Relaxed structures: LiCuS

In LiCuS, a fraction x of the Cu atoms was replaced by Ag. Every composition used one cell of 12 atoms with 4 of these sites, and the atoms and the lattice relaxed.

Li2CuAgS2 (P-4m2), relaxed in PBEsol:
{"group": "P-4m2", "cell": {"a": 4.065, "c": 5.651}, "sites": [["Ag", "1a", 0, 0, 0], ["Cu", "1d", 0, 0, 0.5], ["Li", "1b", 0.5, 0.5, 0], ["Li", "1c", 0.5, 0.5, 0.5], ["S", "2g", 0, 0.5, 0.2759]]}

LiAgS (P42/mmc), relaxed in PBEsol:
{"group": "P4_2/mmc", "cell": {"a": 4.203, "c": 5.902}, "sites": [["Ag", "2e", 0, 0, 0.25], ["Li", "2f", 0.5, 0.5, 0.25], ["S", "2c", 0, 0.5, 0]]}
